Computed properties of B2Al2N3P (Pm)

This crystal was modelled from Ga2Al2N3As (Pm; itself made from AlN by substitution) by replacing As by P, then replacing Ga by B.

How was it computed?
We optimised the atoms and lattice with plane-wave PBEsol in VASP, keeping the symmetry. We then ran G0W0@PBE (VASP) on the result. For comparison we relaxed it with the machine-learned potential MACE-MPA-0.

Computing times, on virtual CPUs of a shared server
Method | k-points | One run
PBEsol (VASP) | 4×7×4 | not given
MS2 (GPAW) | 4×7×4 | 3.4 min on 2 CPUs
HSE06@PBE (GPAW) | 3×4×2 | 61 s on 2 CPUs
G0W0@PBE (VASP) | 2×3×2 | not given
MACE-MPA-0 | n/a | under 1 s on 1 CPU
One run is the wall time to compute the 8-atom cell from scratch, at fixed geometry with those k-points, plus any analysis of its bands, orbitals and charges, which differs between methods.

The G0W0@PBE gap is rough, as its k-mesh is coarse. The formation energy's elemental references include orthorhombic P. In PBEsol, the conduction edge lies off the points of symmetry and was only roughly located, which at times puts the electron mass 10% or more off.

Where are the atoms?
The crystal is monoclinic (Pm). Its primitive cell in fractional coordinates:
a, b, c = 4.958, 3.01, 5.218 Å; α, β, γ = 90°, 89.99°, 90°
N 0.1571 0.5 0.151
N 0.5796 0.5 0.8376
N 0.1467 0 0.6847
Al 0.9812 0.5 0.8358
Al 0.0735 0 0.3354
B 0.4712 0.5 0.1266
B 0.4606 0 0.6985
P 0.6103 0 0.3304

What does the calculation predict?
Property | Method and value
Band gap (eV) | PBEsol gives 1.13, G0W0@PBE gives 2.25
Formation energy (eV/atom) | PBEsol gives −0.877, MACE-MPA-0 gives −0.777
Volume per atom (Å³) | PBEsol gives 9.73, MACE-MPA-0 gives 9.98
Mean static permittivity | PBEsol gives 12.9
Bulk modulus (GPa) | PBEsol gives 203, MACE-MPA-0 gives 156
Harmonic-mean electron mass (m_e) | PBEsol gives 0.451

In PBEsol the gap is indirect; the valence edge is mainly P p, B p and N p; the conduction edge is mainly B p and Al p.

What is known of its stability?
At 0 K, PBEsol finds no imaginary vibration at the zone centre.